Relaxed structures: Ga3Al2As4Sb

Films of Ga3Al2As4Sb with (010) faces were cut to different thicknesses. Each has the bulk's composition, and bare surfaces. Indices refer to the conventional cell of the ordered crystal (Imm2). On the tetragonal axes of the simpler crystal in which Al and Ga aren't told apart, (010) is of the type {100}. The in-plane lattice was held at the bulk's, and all atoms relaxed.

The (010) surface of Ga3Al2As4Sb (Imm2), 4.1 Å film, relaxed in PBE:
20
Lattice="4.1309 0 0 0 29.1024 0 0 0 15.0671" pbc="T T F"
Sb 0 4.301 6.052
As 0 21.583 6.081
As 0 15.874 6.292
As 0 9.743 6.384
As 0 27.385 6.499
Al 2.065 20.716 7.14
Ga 2.065 3.163 7.197
Ga 2.065 14.818 7.171
Al 2.065 8.86 7.42
Ga 2.065 26.343 7.389
Al 0 23.411 7.647
Ga 0 11.792 7.678
Ga 0 0.267 7.896
Al 0 6.165 7.927
Ga 0 17.715 7.87
As 2.065 12.834 8.568
As 2.065 24.294 8.683
As 2.065 1.323 8.775
As 2.065 7.032 8.986
Sb 2.065 18.853 9.015

The (010) surface of Ga3Al2As4Sb (Imm2), 6.2 Å film, relaxed in PBE:
30
Lattice="4.1309 0 0 0 29.1024 0 0 0 17.1343" pbc="T T F"
Sb 0 4.422 6.12
As 0 10.169 6.293
As 0 15.865 6.299
As 0 22.013 6.315
As 0 27.683 6.3
Ga 2.065 3.04 6.916
Al 2.065 8.973 6.919
Ga 2.065 14.63 6.903
Al 2.065 20.797 6.892
Ga 2.065 26.452 6.908
As 2.065 1.189 8.567
Al 0 5.662 8.567
As 2.065 7.122 8.567
Ga 0 11.302 8.567
As 2.065 12.779 8.567
Ga 0 16.984 8.567
Sb 2.065 18.69 8.567
Al 0 23.144 8.567
As 2.065 24.593 8.567
Ga 0 28.811 8.567
Ga 2.065 3.04 10.218
Al 2.065 8.973 10.215
Ga 2.065 14.63 10.231
Al 2.065 20.797 10.242
Ga 2.065 26.452 10.226
As 0 10.169 10.841
As 0 15.865 10.836
As 0 22.013 10.819
As 0 27.683 10.835
Sb 0 4.422 11.015

The (010) surface of Ga3Al2As4Sb (Imm2), 8.3 Å film, relaxed in PBE:
40
Lattice="4.1309 0 0 0 29.1024 0 0 0 19.2014" pbc="T T F"
As 0 15.814 6.094
As 0 22.137 6.18
Sb 0 4.36 6.259
As 0 10.089 6.304
As 0 27.743 6.421
Al 2.065 20.941 6.793
Ga 2.065 14.667 6.854
Al 2.065 8.988 7.097
Ga 2.065 26.545 7.099
Ga 2.065 3.079 7.226
Ga 0 17.146 8.203
Ga 0 11.436 8.408
Sb 2.065 18.798 8.354
Al 0 23.229 8.409
As 2.065 12.871 8.528
Al 0 5.756 8.575
As 2.065 24.632 8.64
Ga 0 28.92 8.625
As 2.065 7.18 8.752
As 2.065 1.245 8.856
As 0 15.797 10.345
As 0 21.731 10.449
As 0 10.08 10.561
Ga 2.065 14.369 10.576
Al 2.065 20.307 10.627
As 0 27.423 10.673
Sb 0 4.246 10.848
Al 2.065 8.677 10.792
Ga 2.065 25.987 10.794
Ga 2.065 2.595 10.999
Ga 0 17.63 11.975
Ga 0 11.994 12.102
Al 0 23.539 12.104
Ga 0 0.116 12.348
Al 0 6.39 12.408
As 2.065 13.191 12.78
Sb 2.065 18.911 12.943
As 2.065 24.641 12.898
As 2.065 7.586 13.021
As 2.065 1.263 13.108
